Relaxed structures: Ru2PAs

Films of Ru2PAs with (010) faces were cut to different thicknesses. Each has the bulk's composition, and bare surfaces. Indices refer to the conventional cell of the ordered crystal (Pmc21). The in-plane lattice was held at the bulk's, and all atoms relaxed.

The (010) surface of Ru2PAs (Pmc21), 6.5 Å film, relaxed in PBE (GPAW):
8
Lattice="5.6751 0 0 0 3.2093 0 0 0 18.5597" pbc="T T F"
Ru 2.794 0 6.67
As 4.457 1.605 7.168
P 1.226 0 8.186
Ru 2.874 1.605 9.212
Ru 0.036 1.605 9.348
P 4.063 0 10.373
As 1.62 1.605 11.392
Ru 5.631 0 11.89

The (010) surface of Ru2PAs (Pmc21), 13.0 Å film, relaxed in PBE (GPAW):
16
Lattice="5.6751 0 0 0 3.2093 0 0 0 25.0379" pbc="T T F"
Ru 2.814 0 6.672
As 4.498 1.605 7.141
P 1.253 0 8.217
Ru 2.922 1.605 9.146
Ru 0.041 1.605 9.388
P 3.973 0 10.409
As 1.7 1.605 11.344
Ru 5.5 0 12.061
Ru 2.662 0 12.977
As 4.537 1.605 13.694
P 1.136 0 14.629
Ru 2.879 1.605 15.649
Ru 0.084 1.605 15.892
P 4.09 0 16.821
As 1.66 1.605 17.897
Ru 5.652 0 18.366

The (010) surface of Ru2PAs (Pmc21), 19.4 Å film, relaxed in PBE (GPAW):
24
Lattice="5.6751 0 0 0 3.2093 0 0 0 31.5162" pbc="T T F"
Ru 2.813 0 6.675
As 4.497 1.605 7.143
P 1.255 0 8.227
Ru 2.923 1.605 9.145
Ru 0.039 1.605 9.387
P 3.954 0 10.432
As 1.697 1.605 11.344
Ru 5.51 0 12.056
Ru 2.679 0 12.968
As 4.577 1.605 13.688
P 1.183 0 14.666
Ru 2.923 1.605 15.593
Ru 0.086 1.605 15.923
P 4.021 0 16.85
As 1.74 1.605 17.828
Ru 5.517 0 18.549
Ru 2.673 0 19.46
As 4.535 1.605 20.172
P 1.116 0 21.084
Ru 2.876 1.605 22.129
Ru 0.085 1.605 22.371
P 4.093 0 23.289
As 1.66 1.605 24.373
Ru 5.65 0 24.841
